Ba2Sr2HfZr3O12 (P-1)

This crystal was modelled from BaSrHf2O6 (Cmcm; itself made from SrHfO3 by substitution) by replacing 75% of the Hf by Zr in an ordered pattern.

We optimised the atoms and lattice with plane-wave r2SCAN in VASP, keeping the symmetry. We then ran the hybrid HSE06 (VASP) on the result. For comparison we relaxed it with PBE (VASP).

Computing times, on virtual CPUs of a shared server
Method | k-points | One run
r2SCAN (VASP) | 4×4×3 | not given
r2SCAN (GPAW) | 4×4×3 | 52 min on 8 CPUs
PBE (VASP) | 4×4×3 | not given
HSE06 (VASP) | 2×2×2 | not given
One run is the wall time to compute the 20-atom cell from scratch, at fixed geometry with those k-points, plus any analysis of its bands, orbitals and charges, which differs between methods.

Method | Band gap (eV) | Formation energy (eV/atom) | Volume per atom (Å³) | Harmonic-mean electron mass (m_e)
r2SCAN | 4.02 | −3.661 | 14.33 | 0.592
HSE06 | 5.03 | n/a | n/a | n/a
PBE | 3.48 | −3.331 | 14.58 | 0.600

In r2SCAN the gap is nearly direct; the valence edge is mainly O p; the conduction edge is mainly Zr d.

At 0 K, the machine-learned potential MACE-MPA-0+D3(BJ) finds no imaginary vibration in a supercell of 80 atoms.

data_Ba2Sr2HfZr3O12
_symmetry_space_group_name_H-M 'P-1'
_symmetry_Int_Tables_number 2
_cell_length_a 5.878
_cell_length_b 5.881
_cell_length_c 8.292
_cell_angle_alpha 89.97
_cell_angle_beta 89.96
_cell_angle_gamma 89.59
loop_
_atom_site_label
_atom_site_fract_x
_atom_site_fract_y
_atom_site_fract_z
O1 0.4575 0.0319 0.2517
O2 0.0299 0.4536 0.2502
O3 0.2376 0.2345 0.5364
O4 0.2232 0.2231 0.9624
O5 0.2722 0.7279 0.0016
O6 0.741 0.256 0.5014
Sr1 0.0073 0.0062 0.2527
Ba1 0.5048 0.5045 0.2509
Zr1 0 0.5 0
Zr2 0 0.5 0.5
Zr3 0.5 0 0
Hf1 0.5 0 0.5

Sr has 4 O at 2.62 to 2.68 Å.